Relaxed structures: ZnWO4

Sheets with different numbers of (010) layers were taken from layered ZnWO4, stacked as in the bulk. Indices refer to the conventional cell of the ordered crystal (C2/c). Each sheet stands free in vacuum, and its atoms and in-plane lattice relaxed.

ZnWO4 (C2/c), relaxed in PBE+D3(BJ) (GPAW):
{"group": "C2/c", "cell": {"a": 6.463, "b": 12.862, "c": 4.793, "beta": 131.67}, "sites": [["O", "8f", 0.2225, 0.0442, 0.7562], ["O", "8f", 0.2319, 0.1725, 0.2779], ["W", "4e", 0, 0.0882, 0.25], ["Zn", "4e", 0, 0.384, 0.75]]}

A sheet of ZnWO4 (C2/c), 1 layer, relaxed in PBE+D3(BJ) (GPAW):
12
Lattice="4.8317 -0.0122 0 -0.4886 4.7706 0 0 0 17.4471" pbc="T T F"
O 3.403 2.641 6.492
O 0.696 4.503 6.492
Zn 2.294 1.187 7.238
W -0.366 3.578 7.582
O 3.75 0.166 8.147
O 0.838 2.207 8.147
O 3.505 2.551 9.3
O 0.594 4.593 9.3
W -0.122 1.193 9.865
Zn 2.049 3.572 10.209
O 3.647 0.256 10.955
O 0.94 2.117 10.955

A sheet of ZnWO4 (C2/c), 2 layers, relaxed in PBE+D3(BJ) (GPAW):
24
Lattice="4.8426 -0.0091 0 -0.4867 4.7693 0 0 0 23.8759" pbc="T T F"
O 3.413 2.643 6.479
O 0.7 4.502 6.479
Zn 2.3 1.188 7.239
W -0.365 3.577 7.566
O 3.763 0.167 8.134
O 0.836 2.208 8.134
O 3.5 2.537 9.279
O 0.612 4.607 9.279
W -0.122 1.192 9.844
Zn 2.056 3.572 10.214
O 3.696 0.213 10.932
O 0.903 2.162 10.932
O 1.275 0.218 12.944
O 3.325 2.158 12.944
Zn -0.365 3.577 13.662
W 2.3 1.188 14.032
O 1.079 2.542 14.597
O 3.034 4.603 14.597
O 1.342 0.172 15.742
O 3.258 2.204 15.742
W 2.056 3.572 16.31
Zn -0.122 1.192 16.637
O 0.992 2.647 17.396
O 3.121 4.497 17.396
